Relaxed structures: GaP

In GaP, every P atom was replaced by N, As or Sb. Each began in the structure of GaP, and the atoms and the lattice relaxed within its symmetry.

GaAs (F-43m), held on the lattice of GaP, relaxed in PBE (VASP):
{"group": "F-43m", "cell": {"a": 5.506}, "sites": [["As", "4c", 0.25, 0.25, 0.25], ["Ga", "4a", 0, 0, 0]]}
